Relaxed structures: HfTi2C3

Films of HfTi2C3 with (10-10) faces were cut to different thicknesses. Each has the bulk's composition, and bare surfaces. Indices refer to the conventional cell of the ordered crystal (P-3m1). On the cubic axes of the simpler crystal in which Ti and Hf aren't told apart, (10-10) is of the type {211}. The in-plane lattice was held at the bulk's, and all atoms relaxed.

The (10-10) surface of HfTi2C3 (P-3m1), 5.5 Å film, relaxed in PBE (GPAW):
12
Lattice="3.1533 0 0 0 7.6862 0 0 0 17.5459" pbc="T T F"
C 0 5.185 6.644
Ti 0 1.175 6.792
Hf 1.577 3.923 7.343
C 1.577 0.107 7.405
Ti 0 6.39 8.229
C 0 2.499 8.325
C 1.577 5.187 9.22
Ti 1.577 1.296 9.317
C 0 7.579 10.141
Hf 0 3.763 10.203
Ti 1.577 6.511 10.754
C 1.577 2.501 10.902

The (10-10) surface of HfTi2C3 (P-3m1), 8.2 Å film, relaxed in PBE (GPAW):
18
Lattice="3.1533 0 0 0 7.6862 0 0 0 20.2734" pbc="T T F"
C 0 5.235 6.656
Ti 0 1.114 6.769
C 1.577 0.092 7.423
Hf 1.577 3.944 7.352
C 0 2.486 8.237
Ti 0 6.397 8.308
C 1.577 5.19 9.208
Ti 1.577 1.239 9.295
C 0 0 10.137
Hf 0 3.843 10.137
Ti 1.577 6.447 10.978
C 1.577 2.496 11.066
Ti 0 1.29 11.966
C 0 5.2 12.036
C 1.577 7.594 12.85
Hf 1.577 3.742 12.922
Ti 0 6.572 13.504
C 0 2.451 13.617

The (10-10) surface of HfTi2C3 (P-3m1), 10.9 Å film, relaxed in PBE (GPAW):
24
Lattice="3.1533 0 0 0 7.6862 0 0 0 23.001" pbc="T T F"
C 0 5.236 6.651
Ti 0 1.096 6.761
C 1.577 0.082 7.427
Hf 1.577 3.947 7.357
C 0 2.476 8.214
Ti 0 6.392 8.33
C 1.577 5.195 9.199
Ti 1.577 1.222 9.289
Hf 0 3.831 10.14
C 0 0.001 10.154
C 1.577 2.483 11.037
Ti 1.577 6.446 11.029
Ti 0 1.241 11.972
C 0 5.204 11.964
C 1.577 7.685 12.847
Hf 1.577 3.855 12.861
Ti 0 6.464 13.712
C 0 2.491 13.802
Ti 1.577 1.294 14.671
C 1.577 5.211 14.787
Hf 0 3.739 15.644
C 0 7.604 15.574
Ti 1.577 6.59 16.24
C 1.577 2.45 16.35
